Ca2VSbO7 (Cm)

Ca2VSbO7 was built from Ca2VPO7 (Cm) by replacing P by Sb.

Method
The geometry is from HSE06 (our DFT code, 420 eV cutoff) under symmetry constraints. Single-point runs followed with G0W0@HSE06 (VASP). Values from r2SCAN (our DFT code) follow a separate relaxation.

Computing times, on virtual CPUs of a shared AMD EPYC server
Method | k-points | One run
HSE06 (our DFT code) | 3×3×3 | 80 s on 1 CPU
r2SCAN (our DFT code) | 5×5×6 | 1.8 min on 1 CPU
r2SCAN (our DFT code, second run) | 5×5×6 | 67 s on 1 CPU
TM (VASP) | 5×5×6 | not given
PBE0 (our DFT code) | 3×3×3 | 77 s on 1 CPU
G0W0@HSE06 (VASP) | 2×2×3 | not given
evGW@r2SCAN (VASP) | 2×2×3 | not given
G0W0+BSE (VASP) | 4×4×4 | not given
One run is the wall time to compute the 11-atom cell from scratch, at fixed geometry with those k-points, plus any analysis of its bands, orbitals and charges, which differs between methods. Semilocal runs correct the energies, forces and stresses of HSE06 (our DFT code) and PBE0 (our DFT code) for a coarse k-mesh, and a single run's time leaves them out. The time of a method with +BSE in its name includes its semilocal bands and screening, but not the run whose gap it borrows.

The G0W0@HSE06 gap is rough, as its basis and k-mesh aren't fully converged. Spin-orbit coupling is left out of the properties listed below, though the crystal holds Sb. The HSE06 k-mesh is coarse, which can put its gap about 0.05 eV off.

Structure
data_Ca2VSbO7
_symmetry_space_group_name_H-M 'Cm'
_symmetry_Int_Tables_number 8
_cell_length_a 6.85
_cell_length_b 9.571
_cell_length_c 5.246
_cell_angle_alpha 90
_cell_angle_beta 101.23
_cell_angle_gamma 90
loop_
_atom_site_label
_atom_site_fract_x
_atom_site_fract_y
_atom_site_fract_z
O1 0.9247 0 0.6744
O2 0.5083 0 0.5494
O3 0.1156 0 0.2514
O4 0.2527 0.1677 0.7877
O5 0.2173 0.3581 0.2284
Sb1 0.2271 0 0.6045
Ca1 0.4918 0.3076 0.0056
V1 0.716 0 0.4133

Ca has 6 O at 2.25 to 2.51 Å; V has 4 O at 1.67 to 1.78 Å; Sb has 5 O at 1.86 to 2.17 Å.

Properties
Method | Band gap (eV) | Formation energy (eV/atom) | Volume per atom (Å³)
HSE06 | 5.22 | −2.462 | 15.33
G0W0@HSE06 | 6.65 | n/a | n/a
r2SCAN | 3.82 | −2.600 | 15.27

In HSE06 the gap is nearly direct. evGW@r2SCAN tends to overestimate gaps. The self-consistent evGW@r2SCAN in the program VASP gives a band gap of 7.38 eV. Excitons were added by the Bethe-Salpeter equation (G0W0+BSE, in VASP), on PBEsol bands moved rigidly to the gap of G0W0@HSE06. In tests, such excitons' binding energies lay up to 35% above those of published calculations. The ions are held still. In a polar crystal their screening weakens the real binding, at times severalfold if it is well under 1 eV. The equation's k-mesh and limited bands can put its refractive index 5% off, or 10% near the absorption edge. Too narrow a borrowed gap puts the excitons too low by as much, and an index too high. In G0W0+BSE, the lowest direct exciton's binding energy is 2.15 eV, the lowest bright exciton's energy is 5.10 eV and the mean refractive index at 589 nm is 1.81. The binding energy counts from the smallest direct gap, and that exciton is dark or weak.

Stability
At 0 K, HSE06 finds no imaginary vibration at the zone centre.